Relaxed structures: Y3Pd2Cd4

In Y3Pd2Cd4, a fraction x of the Pd atoms was replaced by Pt. Every composition used one cell of 9 atoms with 2 of these sites, and the atoms and the lattice relaxed.

Y3PdPtCd4 (Cm), relaxed in PBEsol (VASP):
{"group": "Cm", "cell": {"a": 13.4, "b": 3.974, "c": 9.172, "beta": 125.19}, "sites": [["Cd", "2a", 0.0181, 0, 0.674], ["Cd", "2a", 0.179, 0.5, 0.0087], ["Cd", "2a", 0.3227, 0, 0.998], ["Cd", "2a", 0.4828, 0.5, 0.3244], ["Pd", "2a", 0.1093, 0.5, 0.2629], ["Pt", "2a", 0.3862, 0, 0.7331], ["Y", "2a", 0.2004, 0.5, 0.6264], ["Y", "2a", 0.3023, 0, 0.375], ["Y", "2a", 0.4991, 0.5, 0.9974]]}

Y3Pt2Cd4 (C2/m), relaxed in PBEsol (VASP):
{"group": "C2/m", "cell": {"a": 13.356, "b": 3.987, "c": 9.188, "beta": 125.09}, "sites": [["Cd", "4i", 0.0177, 0, 0.6739], ["Cd", "4i", 0.1775, 0.5, 0.0032], ["Pt", "4i", 0.112, 0.5, 0.265], ["Y", "2a", 0, 0, 0], ["Y", "4i", 0.2009, 0.5, 0.625]]}
